Computed properties of TiPdNiAl (F-43m)

The starting structure is a calculated one from the Open Quantum Materials Database.

Method
r2SCAN: meta-GGA DFT (our DFT code), gave the structure
PBEsol: plane-wave DFT (our DFT code), relaxed for itself

Computing times, on virtual CPUs of a shared AMD EPYC server
Method | k-points | One run
r2SCAN (our DFT code) | 11×11×11 | 20 s on 1 CPU
r2SCAN (VASP) | 11×11×11 | not given
PBEsol (our DFT code) | 11×11×11 | 16 s on 1 CPU
OFR2 (VASP) | 11×11×11 | not given
r2SCAN+rVV10 (our DFT code) | 11×11×11 | 14 s on 1 CPU
HSE06 (our DFT code) | 9×9×9 | 26 s on 4 CPUs
RPA@r2SCAN (VASP) | n/a | not given
PBEsol+DMFT (w2dynamics) | 18×18×18 | not given
One run is the wall time to compute the 4-atom cell from scratch, at fixed geometry with those k-points, plus any analysis of its bands, orbitals and charges, which differs between methods. The RPA's time for a cell covers about twenty starts of its program, on the primitive cell and several k-meshes, which count as one run. DMFT's k-points and times are for primitive cells, which can have fewer atoms, and one run covers its bands and all the iterations of its loop.

The properties listed below are for a state with no moment on Ni. The plasma energy is the unscreened one, from the bands' slopes on the Fermi surface, which was sampled on a fine grid of its own, and not on the k-mesh. It is not the plasmon's energy, which is shifted by transitions between bands. Among metals that have been measured, Drude fits to optical data mostly come within 10% of such values for simple and noble metals. They are up to about 40% lower for transition metals and their compounds, and lower still for strongly correlated ones. The product ρλ of resistivity and mean free path follows from the Fermi surface alone, which was sampled on a fine grid of its own, and not on the k-mesh. It assumes one mean free path λ for all electrons, and gives neither ρ nor λ by itself. The smaller it is, the less resistivity a thin film's or wire's surfaces add. As a guide to real films it is rough: among metals that have been measured, fits to resistivity against thickness match it for some, and are larger for most, at times tenfold.

Structure
The crystal is cubic (F-43m). Its primitive cell in fractional coordinates:
a, b, c = 4.275, 4.275, 4.275 Å; α, β, γ = 60°, 60°, 60°
Al 0.5 0.5 0.5
Ti 0 0 0
Ni 0.75 0.75 0.75
Pd 0.25 0.25 0.25

Properties
Property | Method and value
Formation energy (eV/atom) | r2SCAN gives −0.672, PBEsol gives −0.672
Volume per atom (Å³) | r2SCAN gives 13.81, PBEsol gives 13.64
Drude plasma energy (mean over directions), in eV | r2SCAN gives 4.21, PBEsol gives 4.06
Resistivity times mean free path, ρλ (mean over directions), in 10⁻¹⁶ Ω m² | r2SCAN gives 9.8, PBEsol gives 9.8

It has no band gap in r2SCAN, and the states at the Fermi level are mainly Ti d and Ni d. It has none in HSE06 either. Dynamical mean-field theory (PBEsol+DMFT in w2dynamics; U = 8.5 eV and J = 0.93 eV on Ni d; U = 5.1 eV and J = 0.7 eV on Pd d; U = 3.7 eV and J = 0.57 eV on Ti d) describes the paramagnet at 600 K. Such results depend on U and J. The paramagnet is a Fermi liquid. It has a mass enhancement of 1.3 and no large unscreened d moment.

Stability
At 0 K, PBEsol finds an imaginary vibration in a supercell of 256 atoms, which may only come from too few k-points. The RPA's numerical error is about 5 meV per atom in a crystal with a clear gap and 15 in one without, or at times three times that, so it doesn't resolve smaller differences. Its formation energies count from magnetic elements whose own energies can be 0.1 to 0.2 eV per atom off. In RPA@r2SCAN (VASP), at the r2SCAN geometry, this crystal's formation energy from the elements is −0.648 eV/atom.